Relaxed structures: InNiO3

Films of InNiO3 with (001) faces were cut to different thicknesses. Each has the bulk's composition, and bare surfaces. Indices refer to the conventional cell of the ordered crystal (Pnma). The in-plane lattice was held at the bulk's, and all atoms relaxed.

The (001) surface of InNiO3 (Pnma), 5.1 Å film, spin-polarized, relaxed in r2SCAN:
20
Lattice="5.3003 0 0 0 7.4695 0 0 0 17.5624" pbc="T T F"
O 0.964 3.956 6.702
O 0.964 7.248 6.702
O 2.38 1.867 6.984
In 0.29 1.867 7.395
In 5.263 5.602 7.542
Ni 2.559 0.077 7.577
Ni 2.559 3.658 7.577
O 3.053 5.602 7.854
O 4.235 0.433 8.284
O 4.235 3.302 8.284
O 1.585 0.433 9.278
O 1.585 3.302 9.278
O 0.403 5.602 9.709
Ni 5.209 0.077 9.986
Ni 5.209 3.658 9.986
In 2.612 5.602 10.02
In 2.94 1.867 10.167
O 5.03 1.867 10.578
O 3.614 3.956 10.861
O 3.614 7.248 10.861

The (001) surface of InNiO3 (Pnma), 5.1 Å film, spin-polarized, relaxed in PBEsol:
20
Lattice="5.2754 0 0 0 7.4484 0 0 0 17.5624" pbc="T T F"
O 0.976 3.937 6.684
O 0.976 7.236 6.684
O 2.378 1.862 7.027
In 0.249 1.862 7.292
In 5.222 5.586 7.548
Ni 2.543 0.083 7.593
Ni 2.543 3.641 7.593
O 3.007 5.586 7.849
O 4.242 0.366 8.213
O 4.242 3.358 8.213
O 1.604 0.366 9.349
O 1.604 3.358 9.349
O 0.37 5.586 9.714
Ni 5.181 0.083 9.97
Ni 5.181 3.641 9.97
In 2.585 5.586 10.014
In 2.886 1.862 10.271
O 5.016 1.862 10.535
O 3.614 3.937 10.878
O 3.614 7.236 10.878

The (001) surface of InNiO3 (Pnma), 7.6 Å film, spin-polarized, relaxed in r2SCAN:
30
Lattice="5.3003 0 0 0 7.4695 0 0 0 20.1001" pbc="T T F"
O 0.899 3.93 6.671
O 0.899 7.275 6.671
O 2.343 1.867 6.962
In 0.246 1.867 7.431
In 5.176 5.602 7.422
Ni 2.528 0.068 7.542
Ni 2.528 3.667 7.542
O 3.005 5.602 7.824
O 4.168 0.484 8.389
O 4.168 3.25 8.389
O 1.599 0.431 9.212
O 1.599 3.304 9.212
O 0.313 5.602 9.486
In 2.937 1.867 10.036
Ni 0 0 10.05
Ni 0 3.735 10.05
In 2.363 5.602 10.064
O 4.987 1.867 10.614
O 3.701 4.166 10.888
O 3.701 7.039 10.888
O 1.133 4.219 11.711
O 1.133 6.985 11.711
O 2.296 1.867 12.276
Ni 2.773 3.803 12.558
Ni 2.773 7.402 12.558
In 0.124 1.867 12.678
In 5.055 5.602 12.669
O 2.957 5.602 13.138
O 4.401 0.195 13.43
O 4.401 3.54 13.43

The (001) surface of InNiO3 (Pnma), 7.6 Å film, spin-polarized, relaxed in PBEsol (doubtful):
30
Lattice="5.2754 0 0 0 7.4484 0 0 0 20.1001" pbc="T T F"
O 1.164 3.901 6.648
O 1.164 7.271 6.648
O 2.626 1.862 7.014
In 0.104 5.586 7.408
In 0.491 1.862 7.473
Ni 2.753 0.078 7.564
Ni 2.753 3.646 7.564
O 3.165 5.586 7.759
O 4.426 0.336 8.317
O 4.426 3.388 8.317
O 1.647 0.438 9.198
O 1.647 3.286 9.198
O 0.4 5.586 9.547
In 2.491 5.586 9.854
Ni 0 0 10.05
Ni 0 3.724 10.05
In 2.784 1.862 10.246
O 4.876 1.862 10.553
O 3.628 4.162 10.902
O 3.628 7.011 10.902
O 0.85 4.061 11.783
O 0.85 7.112 11.783
O 2.111 1.862 12.341
Ni 2.523 3.802 12.537
Ni 2.523 7.37 12.537
In 4.785 5.586 12.627
In 5.172 1.862 12.692
O 2.65 5.586 13.086
O 4.111 0.177 13.453
O 4.111 3.547 13.453
